Relaxed structures: PtRuNiSi3

In PtRuNiSi3, every Pt atom was replaced by Ti, Ir or Au. Each began in the structure of PtRuNiSi3, and the atoms and the lattice relaxed within its symmetry.

PtRuNiSi3 (Pm), relaxed in PBEsol:
{"group": "Pm", "cell": {"a": 4.992, "b": 3.073, "c": 10.077, "beta": 90.03}, "sites": [["Ni", "1b", 0.6785, 0.5, 0.1728], ["Ni", "1b", 0.6792, 0.5, 0.4961], ["Pt", "1a", 0.329, 0, 0.6517], ["Pt", "1b", 0.6849, 0.5, 0.8301], ["Ru", "1a", 0.3348, 0, 0.0174], ["Ru", "1a", 0.3353, 0, 0.3288], ["Si", "1a", 0.8337, 0, 0.3307], ["Si", "1a", 0.8386, 0, 0.6545], ["Si", "1a", 0.8397, 0, 0.0145], ["Si", "1b", 0.1345, 0.5, 0.1719], ["Si", "1b", 0.1396, 0.5, 0.4871], ["Si", "1b", 0.1722, 0.5, 0.8444]]}

PtRuNiSi3 (Pm), relaxed in HSE06:
{"group": "Pm", "cell": {"a": 4.993, "b": 3.068, "c": 10.065, "beta": 90.09}, "sites": [["Ni", "1b", 0.6788, 0.5, 0.1726], ["Ni", "1b", 0.681, 0.5, 0.4962], ["Pt", "1a", 0.3296, 0, 0.6514], ["Pt", "1b", 0.6854, 0.5, 0.8297], ["Ru", "1a", 0.3327, 0, 0.0178], ["Ru", "1a", 0.3341, 0, 0.3285], ["Si", "1a", 0.8329, 0, 0.3302], ["Si", "1a", 0.8389, 0, 0.0148], ["Si", "1a", 0.8401, 0, 0.6548], ["Si", "1b", 0.1347, 0.5, 0.172], ["Si", "1b", 0.1403, 0.5, 0.4869], ["Si", "1b", 0.1716, 0.5, 0.8452]]}

TiRuNiSi3 (Pm), relaxed in r2SCAN:
{"group": "Pm", "cell": {"a": 4.892, "b": 3.712, "c": 8.759, "beta": 100.32}, "sites": [["Ni", "1b", 0.5979, 0.5, 0.5125], ["Ni", "1b", 0.6941, 0.5, 0.837], ["Ru", "1a", 0.261, 0, 0.6416], ["Ru", "1a", 0.3999, 0, 0.9747], ["Si", "1a", 0.7833, 0, 0.7027], ["Si", "1a", 0.8096, 0, 0.4218], ["Si", "1a", 0.9013, 0, 0.0179], ["Si", "1b", 0.1253, 0.5, 0.4732], ["Si", "1b", 0.1629, 0.5, 0.8068], ["Si", "1b", 0.232, 0.5, 0.1006], ["Ti", "1a", 0.2757, 0, 0.299], ["Ti", "1b", 0.7571, 0.5, 0.2121]]}

TiRuNiSi3 (Pm), relaxed in HSE06:
{"group": "Pm", "cell": {"a": 4.875, "b": 3.688, "c": 8.773, "beta": 100.14}, "sites": [["Ni", "1b", 0.5968, 0.5, 0.5104], ["Ni", "1b", 0.6924, 0.5, 0.8368], ["Ru", "1a", 0.262, 0, 0.6414], ["Ru", "1a", 0.3984, 0, 0.9751], ["Si", "1a", 0.7838, 0, 0.7033], ["Si", "1a", 0.8082, 0, 0.4216], ["Si", "1a", 0.9001, 0, 0.0183], ["Si", "1b", 0.1262, 0.5, 0.4738], ["Si", "1b", 0.1631, 0.5, 0.8061], ["Si", "1b", 0.2361, 0.5, 0.1014], ["Ti", "1a", 0.2751, 0, 0.2987], ["Ti", "1b", 0.7579, 0.5, 0.2131]]}

IrRuNiSi3 (Pm), relaxed in r2SCAN:
{"group": "Pm", "cell": {"a": 5.043, "b": 2.923, "c": 10.323, "beta": 90.08}, "sites": [["Ir", "1a", 0.3225, 0, 0.3458], ["Ir", "1b", 0.6919, 0.5, 0.1658], ["Ni", "1b", 0.6778, 0.5, 0.8302], ["Ni", "1b", 0.6792, 0.5, 0.5042], ["Ru", "1a", 0.3299, 0, 0.9849], ["Ru", "1a", 0.3324, 0, 0.6695], ["Si", "1a", 0.8334, 0, 0.6684], ["Si", "1a", 0.84, 0, 0.3432], ["Si", "1a", 0.848, 0, 0.9897], ["Si", "1b", 0.1348, 0.5, 0.8275], ["Si", "1b", 0.1373, 0.5, 0.5107], ["Si", "1b", 0.1728, 0.5, 0.1604]]}

IrRuNiSi3 (Pm), relaxed in HSE06:
{"group": "Pm", "cell": {"a": 5.039, "b": 2.903, "c": 10.299, "beta": 90.1}, "sites": [["Ir", "1a", 0.3223, 0, 0.3441], ["Ir", "1b", 0.6912, 0.5, 0.1656], ["Ni", "1b", 0.6772, 0.5, 0.8301], ["Ni", "1b", 0.6806, 0.5, 0.5039], ["Ru", "1a", 0.3274, 0, 0.9865], ["Ru", "1a", 0.3325, 0, 0.67], ["Si", "1a", 0.8331, 0, 0.6689], ["Si", "1a", 0.8413, 0, 0.3437], ["Si", "1a", 0.8466, 0, 0.9886], ["Si", "1b", 0.1376, 0.5, 0.8276], ["Si", "1b", 0.1412, 0.5, 0.5112], ["Si", "1b", 0.1692, 0.5, 0.1598]]}

AuRuNiSi3 (Pm), relaxed in HSE06:
{"group": "Pm", "cell": {"a": 4.899, "b": 3.11, "c": 10.637, "beta": 90.58}, "sites": [["Au", "1a", 0.3314, 0, 0.3452], ["Au", "1b", 0.6705, 0.5, 0.1743], ["Ni", "1b", 0.6724, 0.5, 0.5085], ["Ni", "1b", 0.6775, 0.5, 0.8236], ["Ru", "1a", 0.337, 0, 0.6694], ["Ru", "1a", 0.3418, 0, 0.989], ["Si", "1a", 0.8365, 0, 0.6739], ["Si", "1a", 0.8373, 0, 0.3644], ["Si", "1a", 0.8417, 0, 0.9638], ["Si", "1b", 0.1408, 0.5, 0.5252], ["Si", "1b", 0.1548, 0.5, 0.1344], ["Si", "1b", 0.1582, 0.5, 0.8283]]}
